Relaxed structures from a DFT study of P on B's site in BAs (F-43m)

They can include metastable forms and reference structures, such as a clean host or a free molecule. Learned potentials proposed many of the starting structures, and made any amorphous part.

A periodic cell (As27B26P, charge +2), relaxed in r2SCAN:
54
Lattice="-7.1767 0 7.1767 0 7.1767 7.1767 -7.1767 7.1767 0" pbc="T T T"
B -2.415 2.418 0.038
B -4.76 4.76 0.037
B -2.408 0.028 2.414
B -4.782 2.394 2.406
B -0.03 2.411 2.415
B -7.147 4.767 2.415
B -2.394 4.786 2.407
B -4.767 7.15 2.415
As -3.588 3.589 3.589
As -5.978 5.98 3.601
As -8.374 8.374 3.601
B -4.76 0.019 4.765
B -7.155 2.418 4.766
B -2.397 2.398 4.791
B -9.563 4.792 4.788
B -4.777 4.782 4.791
B -0.02 4.76 4.765
B -7.176 7.177 4.791
B -2.416 7.16 4.764
B -4.79 9.563 4.789
As -5.981 3.6 5.982
As -8.37 5.984 5.98
As -3.594 5.984 5.983
As -10.756 8.372 5.982
As -5.982 8.371 5.98
As -8.371 10.757 5.983
B -4.766 2.413 7.163
B -7.177 4.791 7.18
B -2.41 4.765 7.165
B -9.565 7.177 7.18
B -4.788 7.178 7.18
B -7.175 9.565 7.18
As -8.372 3.605 8.373
As -10.752 5.982 8.372
As -5.981 5.983 8.368
As -8.371 8.372 8.367
As -3.6 8.372 8.372
As -10.765 10.765 8.371
As -5.98 10.752 8.373
As -13.06 8.475 8.479
As -8.467 13.059 8.477
B -4.785 4.789 9.564
B -7.176 7.178 9.566
B -9.565 9.567 9.564
As -8.367 5.987 10.756
As -10.769 8.379 10.756
As -5.984 8.369 10.756
As -13.15 10.761 10.755
As -8.378 10.77 10.757
As -10.76 13.154 10.757
As -8.495 8.499 13.043
As -13.035 13.033 13.043
As -10.764 10.766 13.144
P -7.176 7.179 14.324

A periodic cell (As27B26P), relaxed in r2SCAN:
54
Lattice="-7.1767 0 7.1767 0 7.1767 7.1767 -7.1767 7.1767 0" pbc="T T T"
B -2.397 2.413 0.045
B -4.765 4.781 0.047
P -7.174 7.193 0.155
B -4.78 2.395 2.403
As -5.985 6.004 3.548
As -8.352 8.365 3.547
As -3.58 3.596 3.585
B -7.155 2.41 4.793
B -9.559 4.796 4.804
B -4.79 4.806 4.764
B -11.948 7.199 4.795
B -7.169 7.184 4.774
B -2.391 7.173 4.793
B -9.546 9.564 4.763
B -4.779 9.575 4.804
B -7.183 11.963 4.796
As -5.959 3.611 5.971
As -8.36 5.994 5.977
As -3.593 5.976 5.97
As -10.743 8.393 5.97
As -5.977 8.376 5.976
As -8.377 10.758 5.971
B -4.72 2.458 7.156
B -2.439 4.735 7.156
B -7.161 4.798 7.177
B -9.557 7.193 7.178
B -4.78 7.177 7.177
B -7.175 9.572 7.178
As -8.352 3.604 8.376
As -10.749 6.002 8.378
As -5.969 5.985 8.374
As -8.368 8.385 8.373
As -3.587 8.367 8.378
As -10.757 10.773 8.374
As -5.984 10.765 8.379
As -12.909 8.615 8.487
As -8.596 12.935 8.482
B -9.556 4.797 9.579
B -11.919 7.198 9.596
B -7.169 7.185 9.572
B -14.333 9.606 9.591
B -9.56 9.579 9.584
B -7.181 11.94 9.591
B -11.955 11.968 9.585
B -9.593 14.346 9.595
As -8.362 5.992 10.767
As -10.749 8.385 10.78
As -5.976 8.379 10.767
As -13.147 10.78 10.781
As -8.368 10.769 10.78
As -10.766 13.161 10.781
As -8.457 8.471 13.078
As -13.063 13.081 13.088
As -10.758 10.774 13.166

A periodic cell (As27B26P, charge -2), relaxed in r2SCAN:
54
Lattice="-7.1767 0 7.1767 0 7.1767 7.1767 -7.1767 7.1767 0" pbc="T T T"
B -2.394 2.394 0.014
B -4.782 4.787 0.014
P -7.179 7.182 0.407
As -6.003 6.005 3.497
As -8.35 8.35 3.497
As -3.588 3.589 3.561
B -4.806 4.807 4.743
B -9.544 9.55 4.743
B -4.785 0.006 4.788
B -7.175 2.383 4.794
B -9.571 4.784 4.79
B -7.176 7.178 4.757
B -2.391 7.172 4.788
B -4.782 9.571 4.79
As -5.969 3.599 5.957
As -8.367 5.987 5.96
As -3.604 5.97 5.959
As -10.747 8.385 5.957
As -5.984 8.369 5.961
As -8.382 10.756 5.958
B -4.705 2.469 7.133
B -2.471 4.708 7.134
B -7.172 4.786 7.161
B -9.566 7.183 7.164
B -4.787 7.172 7.165
B -7.181 9.569 7.163
As -8.355 3.587 8.361
As -10.763 5.998 8.364
As -5.98 5.979 8.367
As -8.374 8.375 8.368
As -3.588 8.358 8.363
As -10.765 10.765 8.36
As -5.997 10.769 8.36
As -12.896 8.628 8.465
As -8.63 12.905 8.461
B -7.138 2.44 9.568
B -9.561 4.79 9.552
B -2.439 7.139 9.567
B -11.913 7.215 9.568
B -7.175 7.178 9.58
B -9.569 9.572 9.589
B -4.792 9.565 9.551
B -7.214 11.915 9.567
B -11.959 11.961 9.589
As -8.374 5.981 10.767
As -10.744 8.37 10.787
As -5.978 8.375 10.768
As -8.37 10.746 10.795
As -13.159 10.787 10.795
As -10.783 13.162 10.787
B -7.177 4.797 11.971
As -8.413 8.397 13.112
As -13.118 13.137 13.113
As -10.765 10.766 13.157

A periodic cell (As27B26P, charge -1, atomic moments summing to 0.4 μB), relaxed in r2SCAN:
54
Lattice="-7.1767 0 7.1767 0 7.1767 7.1767 -7.1767 7.1767 0" pbc="T T T"
B -2.389 2.405 0.028
B -4.771 4.789 0.028
P -7.168 7.189 0.269
B -4.782 2.396 2.393
As -5.986 6.006 3.533
As -8.348 8.367 3.533
As -3.581 3.596 3.579
B -4.772 0.018 4.791
B -7.165 2.398 4.794
B -9.562 4.792 4.798
B -4.792 4.808 4.764
B -7.168 7.186 4.771
B -2.387 7.177 4.793
B -9.542 9.565 4.764
B -4.777 9.577 4.8
As -5.963 3.603 5.968
As -8.362 5.992 5.971
As -3.591 5.979 5.973
As -10.745 8.393 5.97
As -5.977 8.376 5.975
As -8.374 10.768 5.973
B -4.714 2.462 7.157
B -2.444 4.733 7.161
B -7.165 4.791 7.172
B -9.56 7.19 7.174
B -4.779 7.178 7.178
B -7.173 9.577 7.176
As -8.353 3.594 8.372
As -10.756 6 8.373
As -5.974 5.983 8.371
As -8.368 8.382 8.372
As -3.582 8.37 8.373
As -10.758 10.773 8.369
As -5.984 10.775 8.373
As -12.903 8.614 8.481
As -8.606 12.937 8.481
B -9.556 4.796 9.568
B -11.912 7.21 9.587
B -7.17 7.183 9.578
B -14.319 9.614 9.583
B -9.561 9.578 9.588
B -7.192 11.936 9.584
B -11.953 11.969 9.588
B -9.6 14.34 9.588
As -8.365 5.988 10.771
As -10.744 8.38 10.786
As -5.975 8.379 10.769
As -13.149 10.786 10.789
As -8.365 10.762 10.786
As -10.77 13.167 10.784
B -14.349 11.974 11.974
As -8.427 8.43 13.097
As -13.086 13.121 13.099
As -10.758 10.773 13.164

A periodic cell (As64B63P), relaxed in r2SCAN:
128
Lattice="-9.5689 0 9.5689 0 9.5689 9.5689 -9.5689 9.5689 0" pbc="T T T"
B -2.401 2.395 0.026
B -4.778 4.776 0.004
B -4.797 2.4 2.397
B -0.008 2.421 2.419
B -7.187 4.803 2.383
B -2.395 4.788 2.395
B -7.159 9.562 2.41
B -2.465 0.012 2.457
As -3.592 3.593 3.59
As -5.987 5.992 3.582
As -8.389 8.382 3.581
As -10.78 10.775 3.594
B -7.172 2.402 4.772
B -2.396 2.399 4.794
B -9.566 4.773 4.793
B -4.787 4.792 4.78
B -11.965 7.175 4.793
B -7.185 7.183 4.778
B -14.355 9.568 4.79
B -9.579 9.575 4.787
B -4.78 9.559 4.79
B -7.177 11.957 4.791
B -9.57 14.348 4.785
As -5.978 3.595 5.975
As -8.376 5.986 5.98
As -3.589 5.987 5.979
As -10.771 8.378 5.983
As -5.986 8.374 5.981
As -13.156 10.769 5.981
As -8.378 10.768 5.984
As -10.767 13.164 5.985
B -7.112 0.013 7.103
B -9.547 2.395 7.169
B -4.772 2.402 7.17
B -11.956 4.779 7.183
B -7.174 4.79 7.172
B -2.39 4.795 7.179
B -14.346 7.174 7.173
B -9.57 7.18 7.177
B -4.789 7.176 7.177
B -2.4 9.539 7.17
B -11.961 9.573 7.177
B -7.18 9.569 7.179
B -9.572 11.965 7.179
B -4.782 11.954 7.184
B -7.174 14.346 7.177
As -8.368 3.6 8.371
As -10.765 5.986 8.373
As -5.982 5.983 8.376
As -13.156 8.377 8.367
As -8.374 8.374 8.374
As -3.599 8.37 8.381
As -15.539 10.777 8.355
As -10.765 10.769 8.373
As -5.985 10.766 8.378
As -13.151 13.165 8.372
As -8.376 13.164 8.373
As -10.764 15.57 8.372
B -7.149 2.423 9.556
B -9.568 4.788 9.57
B -2.444 7.141 9.576
B -11.962 7.18 9.569
B -7.177 7.177 9.57
B -14.351 9.576 9.559
B -9.569 9.57 9.569
B -4.789 9.569 9.577
B -11.958 11.965 9.567
B -7.181 11.965 9.57
B -14.355 14.346 9.571
B -9.572 14.364 9.566
P -9.524 19.026 9.625
As -10.765 3.598 10.77
As -13.157 5.986 10.763
As -8.371 5.984 10.767
As -15.552 8.382 10.751
As -10.764 8.375 10.764
As -5.984 8.373 10.771
As -13.154 10.769 10.76
As -8.373 10.768 10.765
As -3.602 10.769 10.78
As -15.538 13.165 10.766
As -10.765 13.163 10.762
As -5.989 13.165 10.765
As -13.176 15.531 10.771
As -8.385 15.581 10.752
As -17.818 10.919 10.88
As -11.027 17.78 10.989
B -7.177 4.784 11.962
B -14.358 7.182 11.956
B -9.569 7.177 11.961
B -11.96 9.57 11.958
B -7.176 9.571 11.961
B -14.348 11.958 11.962
B -9.568 11.965 11.957
B -11.962 14.345 11.964
B -14.358 16.744 11.968
B -9.591 16.721 11.996
As -8.373 13.165 13.149
As -10.763 5.983 13.156
As -13.155 8.375 13.153
As -8.368 8.374 13.154
As -15.537 10.769 13.17
As -10.761 10.768 13.152
As -5.982 10.768 13.158
As -17.941 13.167 13.171
As -13.155 13.155 13.16
As -10.774 15.531 13.179
As -15.551 15.55 13.156
As -13.187 17.946 13.191
B -11.96 7.176 14.35
B -9.562 9.571 14.347
B -16.741 16.743 14.349
B -11.957 11.954 14.355
B -14.352 14.351 14.357
As -10.756 8.371 15.538
As -13.158 10.762 15.549
As -8.359 10.771 15.533
As -17.935 15.531 15.531
As -15.52 17.944 15.521
As -15.546 13.154 15.552
As -10.762 13.155 15.551
As -13.153 15.548 15.553
B -9.558 7.146 16.697
As -17.73 17.806 17.702
As -10.835 10.837 17.874
As -13.157 13.156 17.946
As -15.53 15.533 17.933
B -16.711 16.723 19.12

A periodic cell (As64B63P, charge +1, atomic moments summing to 0.5 μB), relaxed in r2SCAN:
128
Lattice="-9.5689 0 9.5689 0 9.5689 9.5689 -9.5689 9.5689 0" pbc="T T T"
B -2.412 2.408 0.024
B -4.781 4.78 0.009
P -9.546 9.523 0.028
B -2.447 0.011 2.445
B -4.792 2.397 2.399
B -0.013 2.421 2.422
B -7.179 4.79 2.392
B -2.395 4.787 2.398
B -9.571 7.15 2.426
B -4.784 7.175 2.395
B -7.153 9.554 2.417
As -3.59 3.591 3.591
As -5.983 5.984 3.589
As -8.381 8.377 3.595
As -10.772 10.768 3.601
B -4.785 0.003 4.79
B -7.172 2.398 4.779
B -2.396 2.397 4.792
B -9.563 4.778 4.791
B -4.785 4.787 4.785
B -0.005 4.782 4.787
B -11.963 7.175 4.795
B -7.178 7.176 4.785
B -2.394 7.174 4.783
B -9.573 9.571 4.791
B -4.781 9.558 4.789
B -7.177 11.958 4.793
As -5.979 3.592 5.979
As -8.375 5.985 5.983
As -3.588 5.984 5.982
As -10.767 8.376 5.986
As -5.985 8.374 5.984
As -13.154 10.767 5.983
As -8.375 10.767 5.986
As -10.765 13.158 5.986
B -7.127 0.015 7.125
B -9.548 2.408 7.16
B -4.776 2.398 7.172
B -11.957 4.785 7.182
B -7.173 4.788 7.174
B -2.392 4.786 7.177
B -14.346 7.177 7.178
B -9.569 7.178 7.18
B -4.789 7.173 7.176
B -2.411 9.542 7.161
B -11.96 9.57 7.179
B -7.178 9.568 7.18
B -9.569 11.961 7.181
B -4.787 11.957 7.182
B -7.177 14.346 7.18
As -8.37 3.603 8.374
As -10.765 5.986 8.376
As -5.983 5.983 8.376
As -13.154 8.376 8.374
As -8.374 8.375 8.375
As -3.603 8.371 8.379
As -15.535 10.772 8.366
As -10.764 10.767 8.374
As -5.985 10.767 8.377
As -13.152 13.16 8.373
As -8.374 13.158 8.376
As -10.765 15.553 8.375
B -7.145 2.424 9.556
B -9.569 4.789 9.571
B -2.435 7.142 9.567
B -16.714 7.151 9.572
B -11.96 7.178 9.572
B -7.178 7.178 9.57
B -14.349 9.571 9.567
B -9.569 9.569 9.57
B -4.791 9.569 9.574
B -11.959 11.961 9.568
B -7.179 11.961 9.573
B -14.354 14.349 9.567
B -9.57 14.355 9.569
As -10.765 3.602 10.769
As -13.155 5.984 10.766
As -8.373 5.986 10.766
As -15.542 8.376 10.761
As -10.764 8.375 10.765
As -5.984 8.374 10.768
As -13.153 10.767 10.763
As -8.374 10.767 10.766
As -3.603 10.767 10.775
As -15.535 13.172 10.77
As -10.764 13.158 10.764
As -5.985 13.16 10.767
As -13.176 15.531 10.773
As -8.379 15.558 10.762
As -17.817 10.904 10.883
As -10.961 17.803 10.941
B -7.178 4.788 11.962
B -9.57 7.177 11.961
B -4.791 7.177 11.966
B -11.96 9.568 11.96
B -7.177 9.57 11.961
B -14.347 11.958 11.962
B -9.569 11.961 11.96
B -11.96 14.345 11.963
As -10.764 5.984 13.158
As -13.154 8.374 13.155
As -8.372 8.376 13.153
As -15.535 10.771 13.173
As -10.763 10.766 13.154
As -5.983 10.766 13.158
As -17.937 13.171 13.174
As -13.156 13.156 13.16
As -8.373 13.159 13.154
As -10.772 15.533 13.178
As -15.551 15.551 13.159
As -13.182 17.942 13.186
B -7.176 7.178 14.348
B -9.566 9.569 14.348
B -11.957 11.956 14.352
B -14.353 14.351 14.354
As -10.761 8.372 15.539
As -13.165 10.769 15.544
As -8.366 10.768 15.536
As -10.766 13.164 15.544
As -17.934 15.534 15.534
As -15.526 17.941 15.528
As -15.548 13.158 15.551
As -13.157 15.548 15.553
B -9.573 7.148 16.71
As -10.86 10.861 17.849
As -17.776 17.822 17.764
As -13.165 13.166 17.942
As -15.531 15.535 17.935

A periodic cell (As64B63P, charge +2), relaxed in r2SCAN:
128
Lattice="-9.5689 0 9.5689 0 9.5689 9.5689 -9.5689 9.5689 0" pbc="T T T"
B -2.423 2.422 0.024
B -4.784 4.784 0.014
B -7.145 7.145 0.021
B -2.428 0.024 2.429
B -4.789 2.399 2.399
B -0.024 2.423 2.424
B -7.173 4.781 2.399
B -2.398 4.789 2.399
B -9.549 7.146 2.424
B -4.782 7.173 2.399
B -7.151 9.549 2.42
As -3.59 3.59 3.591
As -5.98 5.979 3.59
As -8.372 8.372 3.605
As -10.768 10.767 3.608
B -4.783 0.015 4.784
B -7.172 2.399 4.782
B -2.398 2.4 4.791
B -9.558 4.785 4.784
B -4.785 4.786 4.785
B -0.013 4.783 4.783
B -11.96 7.179 4.795
B -7.172 7.173 4.789
B -2.397 7.173 4.783
B -9.569 9.569 4.793
B -4.785 9.561 4.784
B -7.179 11.96 4.792
As -5.979 3.591 5.98
As -8.372 5.983 5.983
As -3.589 5.979 5.98
As -10.763 8.374 5.988
As -5.982 8.373 5.983
As -13.153 10.766 5.986
As -8.374 10.764 5.987
As -10.765 13.155 5.986
B -7.14 0.021 7.141
B -9.547 2.421 7.147
B -0.02 7.143 7.145
B -4.78 2.399 7.172
B -11.959 4.79 7.18
B -7.172 4.789 7.172
B -2.398 4.781 7.173
B -14.344 7.179 7.179
B -9.567 7.178 7.179
B -4.788 7.173 7.172
B -2.419 9.549 7.152
B -11.959 9.571 7.18
B -7.178 9.568 7.178
B -9.57 11.96 7.18
B -4.79 11.96 7.18
B -7.178 14.347 7.178
As -8.373 3.606 8.373
As -10.764 5.986 8.374
As -5.983 5.984 8.373
As -13.151 8.373 8.375
As -8.373 8.374 8.374
As -3.605 8.373 8.373
As -15.531 10.765 8.372
As -10.763 10.764 8.376
As -5.986 10.765 8.374
As -13.153 13.154 8.374
As -8.373 13.153 8.373
As -10.766 15.533 8.373
B -7.145 2.423 9.547
B -2.425 7.145 9.549
B -9.569 4.793 9.569
B -4.785 4.785 9.558
B -11.959 7.178 9.572
B -7.178 7.178 9.568
B -14.345 9.568 9.57
B -9.568 9.568 9.57
B -4.794 9.57 9.57
B -11.959 11.959 9.569
B -7.179 11.96 9.571
B -9.568 14.346 9.57
P -9.567 19.123 9.572
As -10.766 3.607 10.766
As -13.155 5.984 10.767
As -8.374 5.986 10.764
As -15.535 8.372 10.766
As -10.764 8.374 10.765
As -5.987 8.373 10.765
As -13.152 10.764 10.765
As -8.374 10.764 10.764
As -3.608 10.766 10.767
As -15.533 13.172 10.773
As -10.764 13.152 10.764
As -5.985 13.154 10.767
As -13.175 15.532 10.776
As -8.372 15.534 10.767
As -17.825 10.889 10.883
As -10.896 17.819 10.894
B -7.179 4.791 11.959
B -9.571 7.178 11.96
B -4.794 7.178 11.96
B -11.96 9.568 11.961
B -7.179 9.571 11.96
B -14.346 11.96 11.96
B -9.568 11.96 11.96
B -11.96 14.346 11.96
As -10.766 5.984 13.156
As -13.155 8.373 13.156
As -8.373 8.373 13.152
As -15.536 10.772 13.171
As -10.764 10.764 13.153
As -5.985 10.766 13.155
As -17.934 13.172 13.173
As -13.157 13.156 13.159
As -8.373 13.154 13.155
As -15.549 15.547 13.158
As -10.775 15.533 13.174
As -13.175 17.93 13.176
B -7.178 7.178 14.346
B -9.569 9.569 14.346
B -11.959 11.96 14.348
B -14.353 14.353 14.354
As -10.765 8.373 15.535
As -13.171 10.771 15.536
As -8.371 10.765 15.533
As -15.549 13.156 15.55
As -10.771 13.173 15.534
As -17.932 15.53 15.531
As -15.528 17.931 15.53
As -13.157 15.547 15.551
As -10.881 10.887 17.828
As -17.813 17.817 17.812
As -13.173 13.173 17.936
As -15.531 15.531 17.933

A periodic cell (As64B63P), relaxed in r2SCAN:
128
Lattice="-9.5689 0 9.5689 0 9.5689 9.5689 -9.5689 9.5689 0" pbc="T T T"
P -0.03 0.019 0.024
B -2.422 2.423 0.002
B -4.786 4.788 0.006
B -7.155 7.155 0.017
B -4.781 2.391 2.39
B -0.004 2.42 2.42
B -2.39 4.783 2.392
B -9.557 7.137 2.431
B -4.779 7.174 2.395
B -11.987 9.569 2.421
B -7.14 9.56 2.427
As -3.587 3.586 3.587
As -5.979 5.977 3.589
As -8.367 8.368 3.592
As -10.762 10.762 3.586
B -4.788 0.008 4.788
B -7.175 2.395 4.78
B -2.39 2.391 4.781
B -9.563 4.784 4.786
B -4.782 4.784 4.784
B -0.008 4.787 4.787
B -11.96 7.178 4.79
B -7.173 7.174 4.787
B -2.393 7.175 4.782
B -9.566 9.567 4.784
B -4.785 9.565 4.785
B -7.178 11.961 4.788
As -5.979 3.587 5.979
As -8.37 5.981 5.982
As -3.585 5.978 5.982
As -10.763 8.373 5.982
As -5.98 8.37 5.982
As -13.154 10.765 5.98
As -8.372 10.763 5.981
As -10.765 13.152 5.981
B -9.558 2.433 7.137
B -2.427 9.563 7.14
B -7.159 0.015 7.162
B -4.78 2.394 7.176
B -11.96 4.791 7.177
B -7.173 4.788 7.174
B -14.352 7.181 7.181
B -9.567 7.178 7.176
B -4.785 7.175 7.175
B -0.016 7.155 7.159
B -11.96 9.57 7.178
B -7.176 9.568 7.176
B -9.568 11.959 7.178
B -4.788 11.96 7.179
B -11.96 14.348 7.177
B -7.18 14.352 7.179
As -8.368 3.594 8.369
As -10.763 5.984 8.373
As -5.981 5.982 8.371
As -13.155 8.374 8.374
As -8.371 8.372 8.372
As -3.589 8.369 8.369
As -15.541 10.769 8.373
As -10.765 10.764 8.372
As -5.981 10.761 8.373
As -13.155 13.155 8.373
As -8.372 13.153 8.375
As -10.769 15.541 8.373
B -7.139 2.429 9.559
B -9.567 4.787 9.568
B -4.786 4.783 9.562
B -2.427 7.138 9.56
B -11.96 7.179 9.571
B -7.175 7.179 9.568
B -14.351 9.57 9.572
B -9.568 9.569 9.569
B -4.782 9.567 9.568
B -11.959 11.959 9.569
B -7.176 11.959 9.571
B -9.569 14.349 9.571
As -10.763 3.587 10.763
As -13.153 5.98 10.767
As -8.371 5.983 10.764
As -15.542 8.37 10.772
As -10.765 8.373 10.767
As -5.981 8.373 10.764
As -13.155 10.764 10.766
As -8.371 10.764 10.766
As -3.584 10.762 10.764
As -15.533 13.176 10.765
As -10.765 13.154 10.767
As -5.979 13.155 10.766
As -13.177 15.531 10.765
As -8.37 15.541 10.77
As -17.766 10.918 10.915
As -10.918 17.752 10.924
B -7.177 4.789 11.961
B -9.569 7.178 11.961
B -4.788 7.177 11.96
B -11.961 9.568 11.961
B -7.176 9.57 11.961
B -14.351 11.961 11.96
B -9.568 11.959 11.961
B -7.176 14.348 11.962
B -11.961 14.351 11.961
As -10.765 5.981 13.155
As -13.156 8.371 13.158
As -8.373 8.374 13.157
As -15.534 10.766 13.175
As -10.765 10.764 13.155
As -5.979 10.765 13.155
As -17.94 13.172 13.172
As -13.157 13.156 13.156
As -8.373 13.156 13.157
As -10.765 15.532 13.177
As -15.55 15.551 13.157
As -13.172 17.938 13.173
B -7.18 7.18 14.352
B -9.57 9.571 14.352
B -11.96 11.961 14.351
B -14.354 14.354 14.353
As -10.769 8.372 15.545
As -13.174 10.767 15.533
As -8.371 10.77 15.543
As -10.765 13.177 15.533
As -17.943 15.541 15.54
As -15.543 17.942 15.543
As -15.55 13.157 15.552
As -13.159 15.552 15.551
As -10.918 10.929 17.759
As -17.828 17.822 17.832
As -13.172 13.174 17.938
As -15.541 15.54 17.943

A periodic cell (As64B63P, charge +1, atomic moments summing to 0.5 μB), relaxed in r2SCAN:
128
Lattice="-9.5689 0 9.5689 0 9.5689 9.5689 -9.5689 9.5689 0" pbc="T T T"
P -0.019 0.019 0.018
B -2.422 2.423 0.01
B -4.787 4.788 0.009
B -7.155 7.155 0.022
B -2.417 0.009 2.421
B -4.782 2.394 2.394
B -0.01 2.42 2.423
B -7.172 4.779 2.398
B -2.393 4.783 2.395
B -9.552 7.14 2.429
B -4.779 7.172 2.398
B -7.14 9.554 2.43
As -3.585 3.585 3.59
As -5.978 5.977 3.592
As -8.367 8.369 3.601
As -10.76 10.761 3.597
B -4.786 0.011 4.788
B -7.173 2.396 4.782
B -9.562 4.785 4.785
B -4.782 4.781 4.786
B -0.009 4.787 4.789
B -11.959 7.178 4.791
B -7.171 7.171 4.791
B -2.396 7.173 4.782
B -9.565 9.566 4.792
B -4.785 9.563 4.786
B -11.96 11.96 4.787
B -7.179 11.961 4.791
As -5.979 3.587 5.982
As -8.371 5.98 5.985
As -3.588 5.978 5.981
As -10.764 8.372 5.986
As -5.98 8.371 5.984
As -13.154 10.765 5.984
As -8.371 10.763 5.986
As -10.764 13.153 5.984
B -9.556 2.43 7.14
B -2.428 9.557 7.141
B -7.155 0.021 7.158
B -4.78 2.395 7.176
B -11.961 4.792 7.178
B -7.173 4.787 7.175
B -14.35 7.18 7.182
B -9.566 7.178 7.179
B -4.785 7.173 7.175
B -0.02 7.155 7.157
B -11.959 9.57 7.18
B -7.176 9.566 7.179
B -9.569 11.958 7.18
B -4.789 11.961 7.179
B -11.964 14.348 7.176
B -7.179 14.35 7.181
As -8.372 3.598 8.372
As -10.765 5.984 8.373
As -5.982 5.982 8.373
As -13.153 8.373 8.376
As -8.371 8.372 8.375
As -3.597 8.371 8.373
As -15.537 10.767 8.377
As -10.764 10.764 8.376
As -5.982 10.764 8.373
As -13.156 13.155 8.376
As -8.372 13.152 8.376
As -10.767 15.535 8.375
B -7.142 2.426 9.557
B -9.568 4.791 9.569
B -4.785 4.785 9.563
B -2.424 7.141 9.556
B -11.96 7.177 9.572
B -7.176 7.178 9.57
B -14.347 9.569 9.573
B -9.568 9.568 9.571
B -4.787 9.569 9.569
B -11.96 11.959 9.571
B -7.176 11.958 9.572
B -9.569 14.345 9.572
As -10.763 3.594 10.764
As -13.154 5.98 10.768
As -8.373 5.984 10.766
As -15.536 8.371 10.771
As -10.764 8.372 10.767
As -5.982 8.373 10.766
As -13.153 10.765 10.769
As -8.372 10.764 10.767
As -3.592 10.763 10.764
As -15.533 13.175 10.77
As -10.765 13.152 10.768
As -5.981 13.154 10.767
As -13.175 15.532 10.77
As -8.371 15.535 10.771
As -17.784 10.903 10.908
As -10.897 17.783 10.903
B -7.178 4.791 11.962
B -9.569 7.178 11.962
B -4.789 7.178 11.962
B -11.96 9.567 11.963
B -7.176 9.57 11.962
B -14.349 11.962 11.962
B -9.567 11.959 11.962
B -11.96 14.348 11.963
As -10.765 5.982 13.156
As -13.156 8.373 13.158
As -8.372 8.373 13.157
As -15.532 10.769 13.177
As -10.767 10.766 13.155
As -5.981 10.767 13.156
As -17.938 13.174 13.174
As -13.158 13.158 13.16
As -8.373 13.155 13.157
As -10.768 15.532 13.177
As -15.55 15.551 13.159
As -13.173 17.937 13.174
B -9.57 9.571 14.348
B -7.179 7.178 14.353
B -11.961 11.962 14.35
B -14.355 14.355 14.356
As -10.769 8.374 15.538
As -13.175 10.769 15.533
As -8.374 10.769 15.539
As -10.769 13.177 15.533
As -17.94 15.539 15.541
As -15.539 17.939 15.541
As -15.55 13.157 15.552
As -13.158 15.552 15.551
As -10.91 10.912 17.779
As -17.834 17.831 17.836
As -13.173 13.175 17.938
As -15.54 15.54 17.942

A periodic cell (As27B26P, charge +1, atomic moments summing to 0.5 μB), relaxed in r2SCAN:
54
Lattice="-7.1767 0 7.1767 0 7.1767 7.1767 -7.1767 7.1767 0" pbc="T T T"
B -2.414 2.415 0.034
B -4.764 4.764 0.034
P -7.177 7.178 0.049
B -4.786 2.392 2.402
B -2.392 4.787 2.402
As -3.589 3.589 3.585
As -5.988 5.989 3.573
As -8.367 8.367 3.573
B -4.768 0.016 4.772
B -7.162 2.412 4.773
B -2.39 2.39 4.775
B -9.564 4.791 4.791
B -4.788 4.79 4.775
B -0.016 4.767 4.773
B -7.177 7.178 4.781
B -2.41 7.163 4.773
B -4.79 9.564 4.791
As -5.978 3.602 5.976
As -8.37 5.985 5.977
As -3.6 5.979 5.976
As -10.755 8.376 5.976
As -5.984 8.37 5.977
As -8.376 10.754 5.976
B -4.745 2.435 7.161
B -2.433 4.744 7.161
B -7.177 4.79 7.177
B -9.566 7.178 7.176
B -4.789 7.177 7.176
B -7.178 9.566 7.176
As -8.371 3.599 8.372
As -10.756 5.984 8.371
As -5.983 5.984 8.365
As -8.371 8.372 8.365
As -3.599 8.371 8.371
As -10.766 10.766 8.37
As -5.984 10.756 8.371
As -12.986 8.545 8.47
As -8.545 12.988 8.47
B -7.183 2.417 9.584
B -4.79 4.79 9.566
B -11.936 7.173 9.585
B -7.177 7.178 9.566
B -2.419 7.183 9.586
B -9.564 9.565 9.566
B -7.171 11.939 9.583
As -8.37 5.985 10.759
As -10.764 8.379 10.763
As -5.985 8.37 10.759
As -13.153 10.767 10.764
As -8.378 10.765 10.763
As -10.767 13.153 10.763
As -8.484 8.485 13.054
As -10.766 10.766 13.145
As -13.047 13.048 13.054

A periodic cell (As27B26P, charge +2), relaxed in HSE06:
54
Lattice="-7.1767 0 7.1767 0 7.1767 7.1767 -7.1767 7.1767 0" pbc="T T T"
B -2.419 2.422 0.039
B -4.757 4.757 0.039
B -2.41 0.033 2.417
B -4.779 2.396 2.41
B -0.034 2.414 2.418
B -7.142 4.765 2.418
B -2.396 4.783 2.41
B -4.766 7.146 2.417
As -3.588 3.59 3.596
As -5.978 5.98 3.606
As -8.374 8.375 3.606
B -4.758 0.02 4.763
B -7.154 2.421 4.763
B -2.397 2.397 4.796
B -9.562 4.793 4.787
B -4.778 4.782 4.795
B -0.022 4.758 4.763
B -7.176 7.178 4.795
B -2.417 7.159 4.763
B -4.79 9.563 4.787
As -5.984 3.602 5.984
As -8.371 5.984 5.979
As -3.597 5.986 5.984
As -10.755 8.369 5.984
As -5.981 8.372 5.979
As -8.368 10.753 5.984
B -4.767 2.412 7.163
B -7.179 4.793 7.181
B -2.408 4.767 7.163
B -9.564 7.175 7.181
B -4.789 7.18 7.181
B -7.173 9.563 7.181
As -8.374 3.609 8.373
As -10.748 5.981 8.373
As -5.982 5.985 8.365
As -8.37 8.37 8.365
As -3.604 8.375 8.373
As -5.978 10.746 8.373
As -10.764 10.766 8.367
As -13.056 8.48 8.488
As -8.473 13.053 8.488
B -4.787 4.79 9.56
B -7.176 7.178 9.566
B -9.565 9.566 9.56
As -8.368 5.986 10.752
As -10.769 8.381 10.752
As -5.984 8.369 10.752
As -13.148 10.762 10.753
As -8.38 10.77 10.753
As -10.76 13.152 10.752
As -8.505 8.51 13.033
As -13.024 13.022 13.033
As -10.764 10.766 13.138
P -7.176 7.178 14.319
